Relaxed structures: TiPdAu

Films of TiPdAu were cut with (100) or (110) faces. Each has the bulk's composition, and bare surfaces. The in-plane lattice was held at the bulk's, and all atoms relaxed.

TiPdAu (I4mm), relaxed in r2SCAN+SOC:
{"group": "I4mm", "cell": {"a": 3.352, "c": 8.493}, "sites": [["Au", "2a", 0, 0, 0.3317], ["Pd", "2a", 0, 0, 0.6541], ["Ti", "2a", 0, 0, 0.9987]]}

The (100) surface of TiPdAu (I4mm), 8.3 Å film, relaxed in r2SCAN:
15
Lattice="3.3543 0 0 0 8.5127 0 0 0 19.6651" pbc="T T F"
Au 1.677 1.42 6.408
Pd 1.677 7.194 6.606
Ti 1.677 4.241 6.715
Ti 0 0.027 8.063
Pd 0 2.925 8.078
Au 0 5.711 8.172
Au 1.677 1.456 9.833
Ti 1.677 4.25 9.833
Pd 1.677 7.253 9.833
Au 0 5.711 11.493
Ti 0 0.027 11.602
Pd 0 2.925 11.587
Ti 1.677 4.241 12.951
Pd 1.677 7.194 13.059
Au 1.677 1.42 13.257

The (100) surface of TiPdAu (I4mm), 8.3 Å film, relaxed in PBEsol:
15
Lattice="3.3325 0 0 0 8.4438 0 0 0 19.6651" pbc="T T F"
Au 1.666 1.402 6.446
Pd 1.666 7.116 6.632
Ti 1.666 4.222 6.721
Ti 0 0.031 8.087
Pd 0 2.901 8.082
Au 0 5.664 8.201
Au 1.666 1.455 9.833
Ti 1.666 4.212 9.833
Pd 1.666 7.199 9.833
Au 0 5.664 11.464
Ti 0 0.031 11.579
Pd 0 2.901 11.583
Ti 1.666 4.222 12.944
Pd 1.666 7.116 13.033
Au 1.666 1.402 13.219

The (100) surface of TiPdAu (I4mm), 8.3 Å film, relaxed in r2SCAN+SOC:
15
Lattice="3.3524 0 0 0 8.4927 0 0 0 19.6651" pbc="T T F"
Au 1.676 1.419 6.431
Pd 1.676 7.172 6.602
Ti 1.676 4.235 6.712
Ti 0 0.03 8.067
Pd 0 2.918 8.085
Au 0 5.695 8.166
Au 1.676 1.449 9.833
Ti 1.676 4.25 9.833
Pd 1.676 7.225 9.833
Au 0 5.695 11.499
Ti 0 0.03 11.598
Pd 0 2.918 11.58
Ti 1.676 4.235 12.953
Pd 1.676 7.172 13.063
Au 1.676 1.419 13.234

The (110) surface of TiPdAu (I4mm), 9.4 Å film, relaxed in r2SCAN:
12
Lattice="4.7437 0 0 -2.3719 4.2563 0 0 0 20.0694" pbc="T T F"
Au 2.372 2.817 6.449
Ti 0 4.256 6.532
Pd 0 1.295 6.61
Ti 0 0.005 8.815
Pd 2.372 1.294 8.828
Au 0 2.838 8.893
Pd 0 1.294 11.241
Au 2.372 2.838 11.176
Ti 2.372 0.005 11.254
Pd 2.372 1.295 13.46
Ti -2.372 4.256 13.537
Au 0 2.817 13.621

The (110) surface of TiPdAu (I4mm), 9.4 Å film, relaxed in PBEsol:
12
Lattice="4.7129 0 0 -2.3565 4.2219 0 0 0 20.0694" pbc="T T F"
Au 2.356 2.798 6.481
Ti 0 4.215 6.546
Pd 0 1.293 6.63
Ti 0 0.001 8.825
Pd 2.356 1.285 8.831
Au 0 2.812 8.904
Ti 2.356 0.001 11.244
Pd 0 1.285 11.239
Au 2.356 2.812 11.166
Pd 2.356 1.293 13.44
Ti 2.356 4.215 13.523
Au 0 2.798 13.588

The (110) surface of TiPdAu (I4mm), 9.4 Å film, relaxed in r2SCAN+SOC:
12
Lattice="4.741 0 0 -2.3705 4.2464 0 0 0 20.0694" pbc="T T F"
Au 2.371 2.812 6.455
Ti 0 4.239 6.533
Pd 0 1.298 6.611
Pd 2.371 1.295 8.828
Ti 2.371 4.245 8.817
Au 0 2.833 8.893
Pd 0 1.295 11.241
Au 2.371 2.833 11.176
Ti 0 4.245 11.253
Pd 2.371 1.298 13.458
Ti 2.371 4.239 13.537
Au 0 2.812 13.615
